Relaxed structures: InAl5N3As3

Hydrostatic pressure was applied to InAl5N3As3. The atoms and the lattice relaxed at each pressure.

InAl5N3As3 (P3m1), unstable to distortion according to a learned potential, relaxed in PBE+D3(BJ) (VASP):
{"group": "P3m1", "cell": {"a": 3.266, "c": 21.148}, "sites": [["Al", "1a", 0, 0, 0.542], ["Al", "1a", 0, 0, 0.8383], ["Al", "1c", "2/3", "1/3", 0.3458], ["Al", "1c", "2/3", "1/3", 0.6556], ["Al", "1c", "2/3", "1/3", 0.9563], ["As", "1c", "2/3", "1/3", 0.0723], ["As", "1c", "2/3", "1/3", 0.4747], ["As", "1c", "2/3", "1/3", 0.7721], ["In", "1a", 0, 0, 0.2091], ["N", "1a", 0, 0, 0.336], ["N", "1a", 0, 0, 0.6323], ["N", "1a", 0, 0, 0.9256]]}

InAl5N3As3 (P3m1), at 2 GPa, relaxed in PBE+D3(BJ) (VASP):
{"group": "P3m1", "cell": {"a": 3.239, "c": 20.968}, "sites": [["Al", "1a", 0, 0, 0.5408], ["Al", "1a", 0, 0, 0.8398], ["Al", "1c", "2/3", "1/3", 0.3444], ["Al", "1c", "2/3", "1/3", 0.6551], ["Al", "1c", "2/3", "1/3", 0.9586], ["As", "1c", "2/3", "1/3", 0.0749], ["As", "1c", "2/3", "1/3", 0.4724], ["As", "1c", "2/3", "1/3", 0.7721], ["In", "1a", 0, 0, 0.2084], ["N", "1a", 0, 0, 0.3344], ["N", "1a", 0, 0, 0.6315], ["N", "1a", 0, 0, 0.9276]]}

InAl5N3As3 (P3m1), at 4 GPa, relaxed in PBE+D3(BJ) (VASP):
{"group": "P3m1", "cell": {"a": 3.211, "c": 20.853}, "sites": [["Al", "1a", 0, 0, 0.5397], ["Al", "1a", 0, 0, 0.8415], ["Al", "1c", "2/3", "1/3", 0.3432], ["Al", "1c", "2/3", "1/3", 0.6547], ["Al", "1c", "2/3", "1/3", 0.9607], ["As", "1c", "2/3", "1/3", 0.0771], ["As", "1c", "2/3", "1/3", 0.4703], ["As", "1c", "2/3", "1/3", 0.7719], ["In", "1a", 0, 0, 0.208], ["N", "1a", 0, 0, 0.3329], ["N", "1a", 0, 0, 0.6305], ["N", "1a", 0, 0, 0.9295]]}

InAl5N3As3 (P3m1), at 6 GPa, relaxed in PBE+D3(BJ) (VASP):
{"group": "P3m1", "cell": {"a": 3.181, "c": 20.794}, "sites": [["Al", "1a", 0, 0, 0.5393], ["Al", "1a", 0, 0, 0.8429], ["Al", "1c", "2/3", "1/3", 0.3419], ["Al", "1c", "2/3", "1/3", 0.655], ["Al", "1c", "2/3", "1/3", 0.9622], ["As", "1c", "2/3", "1/3", 0.0784], ["As", "1c", "2/3", "1/3", 0.4684], ["As", "1c", "2/3", "1/3", 0.7717], ["In", "1a", 0, 0, 0.2075], ["N", "1a", 0, 0, 0.3318], ["N", "1a", 0, 0, 0.6299], ["N", "1a", 0, 0, 0.931]]}

InAl5N3As3 (P3m1), at 8 GPa, relaxed in PBE+D3(BJ) (VASP):
{"group": "P3m1", "cell": {"a": 3.042, "c": 22.184}, "sites": [["Al", "1a", 0, 0, 0.5289], ["Al", "1a", 0, 0, 0.8669], ["Al", "1c", "2/3", "1/3", 0.3403], ["Al", "1c", "2/3", "1/3", 0.6427], ["Al", "1c", "2/3", "1/3", 0.9794], ["As", "1c", "2/3", "1/3", 0.0907], ["As", "1c", "2/3", "1/3", 0.4569], ["As", "1c", "2/3", "1/3", 0.7523], ["In", "1a", 0, 0, 0.2116], ["N", "1a", 0, 0, 0.3263], ["N", "1a", 0, 0, 0.6111], ["N", "1a", 0, 0, 0.953]]}
